Relaxed structures: MgSiO3

In MgSiO3, a fraction x of the Si atoms was replaced by Ge. Every composition used one cell of 10 atoms with 2 of these sites, and the atoms and the lattice relaxed.

MgSiO3 (C2/m), relaxed in PBEsol (VASP):
{"group": "C2/m", "cell": {"a": 12.526, "b": 2.902, "c": 5.607, "beta": 100.34}, "sites": [["Mg", "4i", 0.16, 0.5, 0.3163], ["O", "4i", 0.0202, 0.5, 0.7466], ["O", "4i", 0.1494, 0, 0.073], ["O", "4i", 0.1686, 0, 0.5847], ["Si", "4i", 0.0928, 0, 0.7936]]}

MgGeO3 (C2/m), relaxed in PBEsol (VASP):
{"group": "C2/m", "cell": {"a": 12.63, "b": 3.037, "c": 5.795, "beta": 101.85}, "sites": [["Ge", "4i", 0.0956, 0, 0.7981], ["Mg", "4i", 0.159, 0.5, 0.3209], ["O", "4i", 0.0141, 0.5, 0.7468], ["O", "4i", 0.1564, 0, 0.092], ["O", "4i", 0.1707, 0, 0.5753]]}
